Computed properties of Ni3Al4 (R-3m)

The starting structure is that of Al (Fm-3m), with 3/7 of the Al replaced by Ni in one ordered arrangement.

Method
We optimised the atoms and lattice with plane-wave PBEsol in VASP, keeping the symmetry. For comparison we relaxed it with the machine-learned potential PET-OMat-S and r2SCAN (VASP).

Computing times, on virtual CPUs of a shared server
Method | k-points | Work | Runs | Total CPU time
PBEsol (VASP) | 6×6×6 to 15×15×15 | 3 cells of 7 to 28 atoms, relaxed | 21 | 20 h
r2SCAN (VASP) | 6×6×6 to 15×15×15 | 3 cells of 7 to 28 atoms, relaxed | 9 | 47 h
PET-OMat-S | n/a | 3 cells of 7 to 28 atoms, relaxed, some with phonons and elastic constants | 48 | 0.4 min
This crystal was computed as one of a series. A total includes any relaxation, mostly from another method's geometry, and further runs for band edges, spin states, other properties or references, whose cells and meshes can differ.

The properties listed below are for a state with no moment on Ni. The density of states is a broadened average over interpolated bands, and can be 20% or more from the value at the Fermi level itself.

Properties
Property | Method and value
Formation energy (eV/atom) | PBEsol gives −0.224, PET-OMat-S gives −0.234
Bulk modulus (GPa) | PET-OMat-S gives 123
Density of states within 0.4 eV of E_F (states/eV per atom) | PBEsol gives 0.59, r2SCAN gives 0.54

The force field EAM disagrees on the bulk modulus, giving 75 GPa.

Stability
At 0 K, PET-OMat-S finds no imaginary vibration in a supercell of 28 atoms.

Structure
data_Ni3Al4
_symmetry_space_group_name_H-M 'R-3m'
_symmetry_Int_Tables_number 166
_cell_length_a 2.74
_cell_length_b 2.74
_cell_length_c 42.025
_cell_angle_alpha 90
_cell_angle_beta 90
_cell_angle_gamma 120
loop_
_atom_site_label
_atom_site_fract_x
_atom_site_fract_y
_atom_site_fract_z
Al1 0 0 0.4337
Al2 0 0 0.2889
Ni1 0 0 0.1438
Ni2 0 0 0